Relaxed structures: MgCdZn2O4

One point defect at a time was put into MgCdZn2O4: O vacancy (site 7 of 8); Zn vacancy (site 4 of 4). The perfect cell has 48 atoms. Its lattice was held, and the atoms relaxed.

MgCdZn2O4 (P3m1), relaxed in PBE (Quantum ESPRESSO):
{"group": "P3m1", "cell": {"a": 3.355, "c": 21.95}, "sites": [["Cd", "1b", "1/3", "2/3", 0.4901], ["Cd", "1b", "1/3", "2/3", 0.7545], ["Mg", "1a", 0, 0, 0.362], ["Mg", "1a", 0, 0, 0.8893], ["O", "1a", 0, 0, 0.0333], ["O", "1a", 0, 0, 0.2715], ["O", "1a", 0, 0, 0.5347], ["O", "1a", 0, 0, 0.7993], ["O", "1b", "1/3", "2/3", 0.152], ["O", "1b", "1/3", "2/3", 0.388], ["O", "1b", "1/3", "2/3", 0.6524], ["O", "1b", "1/3", "2/3", 0.915], ["Zn", "1a", 0, 0, 0.1243], ["Zn", "1a", 0, 0, 0.6247], ["Zn", "1b", "1/3", "2/3", 0.0055], ["Zn", "1b", "1/3", "2/3", 0.2429]]}

A neutral O vacancy (site 7 of 8) in MgCdZn2O4 (P3m1), 48-atom cell, relaxed in PBE (Quantum ESPRESSO):
{"group": "P31m", "cell": {"a": 5.811, "c": 21.95}, "sites": [["Cd", "3c", 0, 0.6626, 0.2435], ["Cd", "3c", 0, 0.6667, 0.5104], ["Mg", "1a", 0, 0, 0.1106], ["Mg", "1a", 0, 0, 0.6389], ["Mg", "2b", "1/3", "2/3", 0.1058], ["Mg", "2b", "1/3", "2/3", 0.6402], ["O", "1a", 0, 0, 0.2004], ["O", "1a", 0, 0, 0.4648], ["O", "1a", 0, 0, 0.7295], ["O", "2b", "1/3", "2/3", 0.1965], ["O", "2b", "1/3", "2/3", 0.465], ["O", "2b", "1/3", "2/3", 0.7315], ["O", "2b", "1/3", "2/3", 0.968], ["O", "3c", 0, 0.666, 0.6129], ["O", "3c", 0, 0.6662, 0.346], ["O", "3c", 0, 0.6723, 0.0811], ["O", "3c", 0, 0.674, 0.8517], ["Zn", "1a", 0, 0, 0.3743], ["Zn", "1a", 0, 0, 0.8908], ["Zn", "2b", "1/3", "2/3", 0.3748], ["Zn", "2b", "1/3", "2/3", 0.8764], ["Zn", "3c", 0, 0.6709, 0.7603], ["Zn", "3c", 0, 0.687, 0.9907]]}

A neutral Zn vacancy (site 4 of 4) in MgCdZn2O4 (P3m1), 48-atom cell, spin-polarized, relaxed in PBE (Quantum ESPRESSO):
{"group": "P31m", "cell": {"a": 5.811, "c": 21.95}, "sites": [["Cd", "1a", 0, 0, 0.2445], ["Cd", "1a", 0, 0, 0.5125], ["Cd", "2b", "1/3", "2/3", 0.2451], ["Cd", "2b", "1/3", "2/3", 0.5083], ["Mg", "3c", 0, 0.3326, 0.1097], ["Mg", "3c", 0, 0.3371, 0.6381], ["O", "1a", 0, 0, 0.0845], ["O", "1a", 0, 0, 0.3455], ["O", "1a", 0, 0, 0.6136], ["O", "1a", 0, 0, 0.8603], ["O", "2b", "1/3", "2/3", 0.0856], ["O", "2b", "1/3", "2/3", 0.3464], ["O", "2b", "1/3", "2/3", 0.6083], ["O", "2b", "1/3", "2/3", 0.8511], ["O", "3c", 0, 0.3284, 0.4639], ["O", "3c", 0, 0.3339, 0.2001], ["O", "3c", 0, 0.3369, 0.9687], ["O", "3c", 0, 0.4052, 0.7257], ["Zn", "1a", 0, 0, 0.993], ["Zn", "2b", "1/3", "2/3", 0.7601], ["Zn", "2b", "1/3", "2/3", 0.995], ["Zn", "3c", 0, 0.3288, 0.876], ["Zn", "3c", 0, 0.3318, 0.3748]]}
